Relaxed structures: Ga4SeS3

In Ga4SeS3, one S atom in 12 (site 2 of 3) was replaced by Cl, As or Br. All runs used one cell of 32 atoms, in which the atoms and the lattice relaxed.

Cl substituting for S (site 2 of 3) in Ga4SeS3 (P3m1), 1 in 12, relaxed in PBE+D3(BJ) (GPAW):
{"group": "P3m1", "cell": {"a": 7.323, "c": 15.575}, "sites": [["Cl", "1a", 0, 0, 0.1003], ["Ga", "1a", 0, 0, 0.6725], ["Ga", "1a", 0, 0, 0.8303], ["Ga", "1b", "1/3", "2/3", 0.1645], ["Ga", "1b", "1/3", "2/3", 0.3227], ["Ga", "3d", 0.3397, 0.1698, 0.3258], ["Ga", "3d", 0.3677, 0.1838, 0.1701], ["Ga", "3d", 0.5001, 0.0003, 0.6729], ["Ga", "3d", 0.5002, 0.0003, 0.8308], ["S", "1b", "1/3", "2/3", 0.6042], ["S", "1b", "1/3", "2/3", 0.8995], ["S", "3d", 0.001, 0.5005, 0.0936], ["S", "3d", 0.3328, 0.1664, 0.8996], ["S", "3d", 0.3334, 0.1667, 0.6036], ["Se", "1a", 0, 0, 0.4013], ["Se", "3d", 0.0042, 0.5021, 0.4052]]}

As substituting for S (site 2 of 3) in Ga4SeS3 (P3m1), 1 in 12, spin-polarized, relaxed in PBE+D3(BJ) (GPAW):
{"group": "P3m1", "cell": {"a": 7.367, "c": 15.35}, "sites": [["As", "1a", 0, 0, 0.0865], ["Ga", "1a", 0, 0, 0.6727], ["Ga", "1a", 0, 0, 0.8327], ["Ga", "1b", "1/3", "2/3", 0.165], ["Ga", "1b", "1/3", "2/3", 0.3248], ["Ga", "3d", 0.0001, 0.5, 0.6732], ["Ga", "3d", 0.0002, 0.5001, 0.8336], ["Ga", "3d", 0.3296, 0.1648, 0.163], ["Ga", "3d", 0.3362, 0.1681, 0.3239], ["S", "1b", "1/3", "2/3", 0.604], ["S", "1b", "1/3", "2/3", 0.9024], ["S", "3d", 0.3326, 0.1663, 0.902], ["S", "3d", 0.3336, 0.1668, 0.604], ["S", "3d", 0.5004, 0.0008, 0.0985], ["Se", "1a", 0, 0, 0.4019], ["Se", "3d", 0.0005, 0.5003, 0.4052]]}

Br substituting for S (site 2 of 3) in Ga4SeS3 (P3m1), 1 in 12, relaxed in PBE+D3(BJ) (GPAW) (doubtful):
{"group": "P3m1", "cell": {"a": 7.341, "c": 15.616}, "sites": [["Br", "1a", 0, 0, 0.0967], ["Ga", "1a", 0, 0, 0.6721], ["Ga", "1a", 0, 0, 0.8295], ["Ga", "1b", "1/3", "2/3", 0.1654], ["Ga", "1b", "1/3", "2/3", 0.3231], ["Ga", "3d", 0.337, 0.1685, 0.3269], ["Ga", "3d", 0.3808, 0.1904, 0.1725], ["Ga", "3d", 0.5, 0, 0.6724], ["Ga", "3d", 0.5001, 0.0001, 0.8298], ["S", "1b", "1/3", "2/3", 0.6039], ["S", "1b", "1/3", "2/3", 0.8982], ["S", "3d", 0.0036, 0.5018, 0.0941], ["S", "3d", 0.3332, 0.1666, 0.8981], ["S", "3d", 0.3335, 0.1668, 0.6037], ["Se", "1a", 0, 0, 0.4036], ["Se", "3d", 0.0035, 0.5017, 0.405]]}
